Relaxed structures: MgCdZn2O4

One point defect at a time was put into MgCdZn2O4: O vacancy (site 3 of 8); H interstitial. The perfect cell has 48 atoms. Its lattice was held, and the atoms relaxed.

MgCdZn2O4 (P3m1), relaxed in PBE (VASP):
{"group": "P3m1", "cell": {"a": 3.359, "c": 21.971}, "sites": [["Cd", "1a", 0, 0, 0.1109], ["Cd", "1b", "1/3", "2/3", 0.2567], ["Mg", "1a", 0, 0, 0.866], ["Mg", "1b", "1/3", "2/3", 0.9832], ["O", "1a", 0, 0, 0.0084], ["O", "1a", 0, 0, 0.301], ["O", "1a", 0, 0, 0.5374], ["O", "1a", 0, 0, 0.7755], ["O", "1b", "1/3", "2/3", 0.1557], ["O", "1b", "1/3", "2/3", 0.4187], ["O", "1b", "1/3", "2/3", 0.656], ["O", "1b", "1/3", "2/3", 0.893], ["Zn", "1a", 0, 0, 0.3912], ["Zn", "1a", 0, 0, 0.6286], ["Zn", "1b", "1/3", "2/3", 0.5098], ["Zn", "1b", "1/3", "2/3", 0.7472]]}

A neutral O vacancy (site 3 of 8) in MgCdZn2O4 (P3m1), 48-atom cell, spin-polarized, relaxed in PBE (VASP):
{"group": "P31m", "cell": {"a": 5.819, "c": 21.971}, "sites": [["Cd", "1a", 0, 0, 0.1117], ["Cd", "2b", "1/3", "2/3", 0.1115], ["Cd", "3c", 0, 0.336, 0.2585], ["Mg", "1a", 0, 0, 0.8652], ["Mg", "2b", "1/3", "2/3", 0.8638], ["Mg", "3c", 0, 0.3338, 0.9826], ["O", "1a", 0, 0, 0.0086], ["O", "1a", 0, 0, 0.302], ["O", "1a", 0, 0, 0.7748], ["O", "2b", "1/3", "2/3", 0.0088], ["O", "2b", "1/3", "2/3", 0.3045], ["O", "2b", "1/3", "2/3", 0.5368], ["O", "2b", "1/3", "2/3", 0.7728], ["O", "3c", 0, 0.3258, 0.6527], ["O", "3c", 0, 0.3293, 0.4223], ["O", "3c", 0, 0.3336, 0.1572], ["O", "3c", 0, 0.3341, 0.8921], ["Zn", "1a", 0, 0, 0.3918], ["Zn", "1a", 0, 0, 0.6139], ["Zn", "2b", "1/3", "2/3", 0.395], ["Zn", "2b", "1/3", "2/3", 0.6285], ["Zn", "3c", 0, 0.3172, 0.5135], ["Zn", "3c", 0, 0.329, 0.7442]]}

A neutral H interstitial in MgCdZn2O4 (P3m1), 48-atom cell, relaxed in PBE (VASP):
49
Lattice="5.0391 2.9093 0 0 -5.8187 0 0 0 -21.9712" pbc="T T T"
Mg 3.44 -1.893 -21.501
Mg 1.705 0.9 -21.502
Mg 4.992 1.027 -21.502
O 1.688 -4.837 -19.543
O 0.015 -1.939 -19.543
O 3.353 -1.943 -19.542
Mg 1.682 -2.908 -18.916
Mg 0.005 0.004 -18.939
Mg 3.365 0.003 -18.939
O 1.661 -2.92 -16.952
O 3.343 -0.008 -16.971
O 5.025 2.899 -16.971
Zn 3.347 -1.947 -16.347
Zn 1.663 0.955 -16.334
Zn 5.018 0.963 -16.334
O 3.324 -1.96 -14.363
O 1.639 0.942 -14.346
O 4.995 0.949 -14.346
Zn 1.648 -2.928 -13.776
Zn 4.991 -2.929 -13.751
Zn 3.318 -0.032 -13.751
O 1.634 -2.936 -11.783
O 4.962 -2.939 -11.753
O 3.295 -0.052 -11.753
Zn 1.615 -4.87 -11.211
Zn 4.989 0.924 -11.211
Zn 3.285 -1.982 -11.116
O 1.59 -4.867 -9.222
O 4.979 0.901 -9.222
O 3.262 -1.996 -9.094
Zn 3.27 0.017 -8.651
Zn 5.01 2.824 -8.651
Zn 1.543 -2.989 -8.507
O 0.033 -0.169 -6.682
O 3.229 0.113 -6.682
O 1.491 -3.018 -6.482
Cd 3.338 -1.952 -6.159
Cd 1.535 0.822 -5.503
Cd 4.838 0.918 -5.503
O 3.92 -1.616 -3.891
Cd 2.114 -2.658 -3.428
O 0.178 -1.765 -3.28
O 1.92 1.037 -3.28
Cd 0.11 -5.61 -2.381
Cd 3.596 -0.009 -2.381
H 1.648 -2.928 -1.047
O 0.02 -5.798 -0.087
O 1.69 -2.904 -0.065
O 3.387 0.007 -0.087
